Fe2CoCu (I4/mmm)

This crystal was modelled from Fe2CoPd (Pmmm; itself made from Co by substitution) by replacing Pd by Cu, then rearranging the Co and Cu atoms into a pattern of space group I4/mmm.

PBEsol: plane-wave DFT (VASP), gave the structure
PET-OMat-S: machine-learned potential, relaxed for itself
r2SCAN: meta-GGA DFT (GPAW), at the PBEsol geometry

Computing times, on virtual CPUs of a shared AMD EPYC server
Method | k-points | One run
PBEsol (VASP) | 6×6×6 | not given
r2SCAN (GPAW) | 6×6×6 | 46 min on 8 CPUs
PET-OMat-S | n/a | under 1 s on 1 CPU
One run is the wall time to compute the 16-atom cell from scratch, at fixed geometry with those k-points, plus any analysis of its bands, orbitals and charges, which differs between methods.

The spins were started parallel, and another order may lie lower.

The crystal is tetragonal (I4/mmm). Its primitive cell in POSCAR format:
Fe2CoCu
1.0
0 3.4679 5.0469
0 -3.4679 5.0469
5.0469 -3.4679 0
Fe Co Cu
8 4 4
Direct
0.3793 0.3793 0
0.6293 0.1293 0.5
0.8793 0.8793 0
0.1293 0.6293 0.5
0.1293 0.1293 0
0.3999 0.8586 0.5
0.6293 0.6293 0
0.8586 0.3999 0.5
0.3704 0.6293 0.2411
0.6293 0.3704 0.7589
0.6293 0.8882 0.2411
0.8882 0.6293 0.7589
0.8846 0.1293 0.2553
0.1293 0.8846 0.7447
0.1293 0.374 0.2553
0.374 0.1293 0.7447

Formation energy (eV/atom): PBEsol gives 0.089, PET-OMat-S gives 0.074
Spin moment per atom (μB): PBEsol gives 1.66, r2SCAN gives 1.80
Volume per atom (Å³): PBEsol gives 11.04, PET-OMat-S gives 11.51
Bulk modulus (GPa): PET-OMat-S gives 157

It has no band gap in PBEsol, and the states at the Fermi level are mainly Fe d and Co d.

At 0 K, PET-OMat-S finds no imaginary vibration at the zone centre. In PBEsol it is unstable against its elements.